TlZnRhI6 (P312)

TlZnRhI6 was derived from TlCdRhCl6 (P312) by replacing Cl by I, then replacing Cd by Zn.

Our DFT code relaxed the cell in HSE06, with our DFT code's soft PAW datasets, plane waves to 420 eV, Gaussian smearing of 0.02 eV. A copy was also relaxed with r2SCAN (our DFT code) and r2SCAN+D3(BJ)-ATM+SOC (our DFT code).

Computing times, on virtual CPUs of a shared AMD EPYC server
Method | k-points | One run
HSE06 (our DFT code) | 5×5×4 | 86 s on 6 CPUs
r2SCAN (our DFT code) | 5×5×4 | 1.7 min on 1 CPU
r2SCAN-L (VASP) | 5×5×4 | not given
r2SCAN+D3(BJ)-ATM+SOC (our DFT code) | 5×5×4 | 99 s on 2 CPUs
revPBE0 (our DFT code) | 2×2×2 | 90 s on 1 CPU
One run is the wall time to compute the 9-atom cell from scratch, at fixed geometry with those k-points, plus any analysis of its bands, orbitals and charges, which differs between methods. Semilocal runs correct the energies, forces and stresses of revPBE0 (our DFT code) for a coarse k-mesh, and a single run's time leaves them out.

The formation energy's elemental references include the I2 molecule.

The crystal is trigonal (P312). Its primitive cell in POSCAR format:
TlZnRhI6
1.0
3.5847 0 6.2089
-7.1694 0 0
0 -7.7855 0
I Rh Zn Tl
6 1 1 1
Direct
0.3759 0.0171 0.6989
0.9829 0.3588 0.6989
0.6412 0.6241 0.6989
0.9829 0.6241 0.3011
0.6412 0.0171 0.3011
0.3759 0.3588 0.3011
0.6667 0.3333 0.5
0.3333 0.6667 0.5
0 0 0

Property | Method and value
Band gap (eV) | HSE06 gives 2.00, r2SCAN gives 1.34, r2SCAN+D3(BJ)-ATM+SOC gives 1.01
Formation energy (eV/atom) | HSE06 gives −0.636, r2SCAN gives −0.642, r2SCAN+D3(BJ)-ATM+SOC gives −0.682
Volume per atom (Å³) | HSE06 gives 38.51, r2SCAN gives 37.79, r2SCAN+D3(BJ)-ATM+SOC gives 36.53
Harmonic-mean electron mass (m_e) | r2SCAN gives 0.765

In HSE06 the gap is indirect. revPBE0 typically makes a semiconductor's gap 0.6 eV too wide. The hybrid revPBE0 in our DFT code disagrees on the band gap, giving 2.88 eV.

At 0 K, HSE06 finds no imaginary vibration at the zone centre, though PBEsol in our DFT code finds a vibration that is very soft or unstable.